Relaxed structures: W3MoSe6Te2

A uniaxial stress strained W3MoSe6Te2 along [001]. Positive strain is tensile. Indices refer to the conventional cell of the ordered crystal (Pmm2). The atoms and the rest of the lattice relaxed, so that the only stress is the imposed one.

W3MoSe6Te2 (Pmm2), -2% uniaxial strain along [001], relaxed in PBE+D3(BJ) (VASP):
{"group": "Pmm2", "cell": {"a": 3.348, "b": 13.138, "c": 5.654}, "sites": [["Mo", "1b", 0, 0.5, 0.1675], ["Se", "2g", 0, 0.1293, 0.1706], ["Se", "2g", 0, 0.3732, 0.832], ["Se", "2h", 0.5, 0.3724, 0.3296], ["Te", "2h", 0.5, 0.1435, 0.6681], ["W", "1a", 0, 0, 0.8414], ["W", "1c", 0.5, 0, 0.3266], ["W", "1d", 0.5, 0.5, 0.6641]]}

W3MoSe6Te2 (Pmm2), -1% uniaxial strain along [001], relaxed in PBE+D3(BJ) (VASP):
{"group": "Pmm2", "cell": {"a": 3.342, "b": 13.114, "c": 5.711}, "sites": [["Mo", "1b", 0, 0.5, 0.1678], ["Se", "2g", 0, 0.1294, 0.1694], ["Se", "2g", 0, 0.3733, 0.8331], ["Se", "2h", 0.5, 0.3725, 0.3308], ["Te", "2h", 0.5, 0.143, 0.6667], ["W", "1a", 0, 0, 0.8421], ["W", "1c", 0.5, 0, 0.3255], ["W", "1d", 0.5, 0.5, 0.6644]]}

W3MoSe6Te2 (Pmm2), +1% uniaxial strain along [001], relaxed in PBE+D3(BJ) (VASP):
{"group": "Pmm2", "cell": {"a": 3.331, "b": 13.062, "c": 5.827}, "sites": [["Mo", "1b", 0, 0.5, 0.1684], ["Se", "2g", 0, 0.1296, 0.1674], ["Se", "2g", 0, 0.3735, 0.835], ["Se", "2h", 0.5, 0.3728, 0.3332], ["Te", "2h", 0.5, 0.1422, 0.6643], ["W", "1a", 0, 0, 0.8435], ["W", "1c", 0.5, 0, 0.3234], ["W", "1d", 0.5, 0.5, 0.6649]]}

W3MoSe6Te2 (Pmm2), +2% uniaxial strain along [001], relaxed in PBE+D3(BJ) (VASP):
{"group": "Pmm2", "cell": {"a": 3.326, "b": 13.036, "c": 5.884}, "sites": [["Mo", "1b", 0, 0.5, 0.1686], ["Se", "2g", 0, 0.1296, 0.1666], ["Se", "2g", 0, 0.3737, 0.8357], ["Se", "2h", 0.5, 0.3729, 0.3341], ["Te", "2h", 0.5, 0.1417, 0.6634], ["W", "1a", 0, 0, 0.8443], ["W", "1c", 0.5, 0, 0.3224], ["W", "1d", 0.5, 0.5, 0.665]]}

W3MoSe6Te2 (Pmm2), +2% uniaxial strain along [001], other dimensions held, relaxed in PBE+D3(BJ) (VASP):
{"group": "Pmm2", "cell": {"a": 3.336, "b": 13.088, "c": 5.884}, "sites": [["Mo", "1b", 0, 0.5, 0.1685], ["Se", "2g", 0, 0.129, 0.1669], ["Se", "2g", 0, 0.3742, 0.8354], ["Se", "2h", 0.5, 0.3735, 0.3339], ["Te", "2h", 0.5, 0.1411, 0.6637], ["W", "1a", 0, 0, 0.8443], ["W", "1c", 0.5, 0, 0.3226], ["W", "1d", 0.5, 0.5, 0.6649]]}
